Relaxed structures: Ge2STe

In strained Ge2STe, one S atom in 9 was replaced by P, Cl or I. All runs used one cell of 36 atoms, in which the atoms and the lattice normal to the strained plane relaxed.

Ge2STe (Cm), under -2% of biaxial strain in the (100) plane ({0001} on the underlying hexagonal axes), relaxed in PBEsol:
{"group": "Cm", "cell": {"a": 7.254, "b": 3.902, "c": 6.664, "beta": 108.75}, "sites": [["Ge", "2a", 0.0016, 0.5, 0.5275], ["Ge", "2a", 0.4863, 0.5, 0.9728], ["S", "2a", 0.2953, 0, 0.7621], ["Te", "2a", 0.2798, 0.5, 0.2585]]}

P substituting for S in Ge2STe (Cm), under -2% of biaxial strain in the (100) plane ({0001} on the underlying hexagonal axes), 1 in 9, relaxed in PBEsol:
36
Lattice="5.8524 5.509 3.4366 5.8524 -5.509 -3.4366 0 8.9744 -6.8947" pbc="T T T"
Ge 5.852 3.616 -10.226
Ge 5.852 5.46 -6.909
Ge 3.882 2.455 -6.822
Ge 7.823 2.455 -6.822
Ge 3.984 9.142 -6.708
Ge 7.721 9.142 -6.708
S 5.852 3.43 -5.518
S 1.957 10.098 -5.464
S 9.748 10.098 -5.464
Te 3.887 6.733 -5.394
Te 7.818 6.733 -5.394
P 5.852 10.09 -5.333
Ge 3.911 4.305 -3.456
Ge 7.794 4.305 -3.456
Ge 3.966 10.937 -3.517
Ge 7.739 10.937 -3.517
Ge 1.953 1.312 -3.36
Ge 5.852 1.314 -3.361
Ge 9.751 1.312 -3.36
Ge 5.852 7.959 -3.442
S 3.885 2.268 -2.052
S 7.82 2.268 -2.052
S 3.927 8.93 -2.095
S 7.778 8.93 -2.095
Te 5.852 -1.06 -1.935
Te 1.947 5.589 -1.946
Te 5.852 5.56 -1.943
Te 9.758 5.589 -1.946
Te 5.852 12.256 -1.946
Ge 1.96 3.154 -0.004
Ge 9.745 3.154 -0.004
Ge 5.852 9.812 -0.027
Ge 5.852 3.137 0.114
S 5.852 7.781 1.396
Te 3.89 4.453 1.519
Te 7.815 4.453 1.519

Cl substituting for S in Ge2STe (Cm), under -2% of biaxial strain in the (100) plane ({0001} on the underlying hexagonal axes), 1 in 9, relaxed in PBEsol:
36
Lattice="5.8524 5.4999 3.4578 5.8524 -5.4999 -3.4578 0 8.9927 -6.984" pbc="T T T"
Ge 5.852 5.509 -6.94
Ge 3.904 2.525 -6.805
Ge 7.801 2.525 -6.805
S 1.903 10.098 -5.68
S 9.801 10.098 -5.68
S 5.852 3.466 -5.478
Cl 5.852 10.045 -5.476
Te 3.911 6.816 -5.41
Te 7.794 6.816 -5.41
Ge 3.885 4.329 -3.528
Ge 7.82 4.329 -3.528
Ge 5.852 -5.373 -3.44
Ge 1.931 1.284 -3.379
Ge 5.852 1.292 -3.419
Ge 9.774 1.284 -3.379
Ge 3.888 10.954 -3.393
Ge 7.817 10.954 -3.393
Ge 5.852 8.022 -3.326
S 3.915 2.293 -2.085
S 7.789 2.293 -2.085
Te 5.852 -1.079 -1.957
Te 1.958 5.625 -1.963
Te 9.747 5.625 -1.963
Te 5.852 5.571 -1.899
S 3.88 8.93 -1.927
S 7.825 8.93 -1.927
Te 5.852 12.277 -1.933
Ge 5.852 3.166 -0.293
Ge 3.705 0.105 -0.066
Ge 8 0.105 -0.066
Ge 1.913 3.162 -0.077
Ge 9.792 3.162 -0.077
Ge 5.852 9.829 -0.025
S 5.852 7.766 1.418
Te 3.919 4.354 1.481
Te 7.786 4.354 1.481

I substituting for S in Ge2STe (Cm), under -2% of biaxial strain in the (100) plane ({0001} on the underlying hexagonal axes), 1 in 9, relaxed in PBEsol:
36
Lattice="5.8524 5.4951 3.5099 5.8524 -5.4951 -3.5099 0 9.0024 -7.1122" pbc="T T T"
Ge 5.852 5.522 -7.002
Ge 3.91 2.548 -6.898
Ge 7.795 2.548 -6.898
Ge 2.034 5.491 -6.908
Ge 9.671 5.491 -6.908
S 1.878 10.101 -5.866
S 9.827 10.101 -5.866
S 5.852 3.475 -5.567
I 5.852 10.07 -5.55
Te 3.936 6.828 -5.443
Te 7.769 6.828 -5.443
Ge 3.884 4.335 -3.575
Ge 7.821 4.335 -3.575
Ge 5.852 -5.398 -3.523
Ge 1.944 1.296 -3.433
Ge 5.852 1.288 -3.443
Ge 9.761 1.296 -3.433
Ge 5.852 7.997 -3.33
S 3.909 2.267 -2.102
S 7.796 2.267 -2.102
Te 5.852 -1.094 -2.009
Te 1.956 5.64 -2.01
Te 5.852 5.586 -1.954
Te 9.749 5.64 -2.01
S 3.869 8.944 -1.974
S 7.836 8.944 -1.974
Te 5.852 12.265 -2.002
Ge 5.852 3.269 -0.357
Ge 3.632 0.052 -0.111
Ge 8.073 0.052 -0.111
Ge 1.901 3.165 -0.113
Ge 9.804 3.165 -0.113
Ge 5.852 9.832 -0.007
Te 3.922 4.339 1.435
Te 7.783 4.339 1.435
S 5.852 7.764 1.42
